Relaxed structures: Sr2AuSb

The crystal structure of Sr2AuSb was changed from Fm-3m to P4/mmm or Amm2. The composition was held, and the atoms and the lattice relaxed within each structure's symmetry.

Sr2AuSb (Fm-3m), relaxed in LDA (GPAW):
{"group": "Fm-3m", "cell": {"a": 7.664}, "sites": [["Au", "4a", 0, 0, 0], ["Sb", "4b", 0, 0, 0.5], ["Sr", "8c", 0.25, 0.25, 0.25]]}

Sr2AuSb (Fm-3m), relaxed in vdW-DF3-opt2 (Quantum ESPRESSO):
{"group": "Fm-3m", "cell": {"a": 7.802}, "sites": [["Au", "4a", 0, 0, 0], ["Sb", "4b", 0, 0, 0.5], ["Sr", "8c", 0.25, 0.25, 0.25]]}

Sr2AuSb (P4/mmm), relaxed in PBEsol (VASP):
{"group": "P4/mmm", "cell": {"a": 5.466, "c": 3.928}, "sites": [["Au", "1a", 0, 0, 0], ["Sb", "1c", 0.5, 0.5, 0], ["Sr", "2e", 0, 0.5, 0.5]]}

Sr2AuSb (P4/mmm), relaxed in LDA (GPAW):
{"group": "P4/mmm", "cell": {"a": 5.387, "c": 3.88}, "sites": [["Au", "1a", 0, 0, 0], ["Sb", "1c", 0.5, 0.5, 0], ["Sr", "2e", 0, 0.5, 0.5]]}

Sr2AuSb (P4/mmm), relaxed in vdW-DF3-opt2 (Quantum ESPRESSO):
{"group": "P4/mmm", "cell": {"a": 5.489, "c": 3.943}, "sites": [["Au", "1a", 0, 0, 0], ["Sb", "1c", 0.5, 0.5, 0], ["Sr", "2e", 0, 0.5, 0.5]]}

Sr2AuSb (Amm2), relaxed in PBEsol (VASP):
{"group": "Amm2", "cell": {"a": 4.661, "b": 4.457, "c": 11.883}, "sites": [["Au", "2a", 0, 0, 0.7224], ["Sb", "2b", 0.5, 0, 0.5633], ["Sr", "2a", 0, 0, 0.9987], ["Sr", "2b", 0.5, 0, 0.2782]]}

Sr2AuSb (Amm2), relaxed in LDA (GPAW):
{"group": "Amm2", "cell": {"a": 4.597, "b": 4.406, "c": 11.717}, "sites": [["Au", "2a", 0, 0, 0.7224], ["Sb", "2b", 0.5, 0, 0.5632], ["Sr", "2a", 0, 0, 0.9987], ["Sr", "2b", 0.5, 0, 0.2782]]}

Sr2AuSb (Amm2), relaxed in vdW-DF3-opt2 (Quantum ESPRESSO):
{"group": "Amm2", "cell": {"a": 4.751, "b": 4.41, "c": 11.94}, "sites": [["Au", "2a", 0, 0, 0.7288], ["Sb", "2b", 0.5, 0, 0.5576], ["Sr", "2a", 0, 0, 0.0005], ["Sr", "2b", 0.5, 0, 0.2755]]}
